Crystal record: SbPSe (Immm)

SbPSe was built from NbPSe (Immm) by replacing Nb by Sb.

How was it computed?
PBEsol: plane-wave DFT, gave the structure
HSE06: hybrid DFT, relaxed for itself
SevenNet-0: machine-learned potential, relaxed for itself
r2SCAN: meta-GGA DFT, relaxed for itself

Computing times, on virtual CPUs of a shared AMD EPYC server
Method | k-points | One run
PBEsol | 11×11×11 | 80 s on 1 CPU
r2SCAN | 11×11×11 | 65 s on 1 CPU
HSE06 | 9×9×9 | 88 s on 12 CPUs
SevenNet-0 | n/a | under 1 s on 1 CPU
One run is the wall time to compute the 6-atom cell from scratch, at fixed geometry with those k-points, plus any analysis of its bands, orbitals and charges, which differs between methods.

A machine-learned potential finds that this structure, once disturbed, distorts and gains at least 177 meV per atom. The formation energy's elemental references include orthorhombic P. HSE06 tends to make a metal's bands too wide and its moments too large, so a GGA is often nearer to measurement. The density of states is a broadened average over interpolated bands, and can be 20% or more from the value at the Fermi level itself.

Where are the atoms?
The crystal is orthorhombic, Immm (No. 71), with a = 3.818 Å, b = 5.325 Å, c = 13.245 Å. Its sites are P 4g (0, 0.195, 0); Se 4j (1/2, 0, 0.2125); Sb 4i (0, 0, 0.3662).

What does the calculation predict?
Property | PBEsol | HSE06 | SevenNet-0 | r2SCAN
Formation energy (eV/atom) | 0.155 | 0.268 | 0.108 | 0.223
Volume per atom (Å³) | 22.44 | 23.26 | 22.85 | 23.81
Density of states at E_F (states/eV per atom) | 0.67 | 0.57 | n/a | 0.68
Highest phonon at Γ (cm⁻¹) | 484 | n/a | 351 | 532

It has no band gap in PBEsol, and the states at the Fermi level are mainly P p and Se p. It has none in HSE06 either.

What is known of its stability?
At 0 K, PBEsol finds it unstable, with imaginary vibration at the zone centre (down to 56i cm⁻¹). In PBEsol it is unstable against its elements.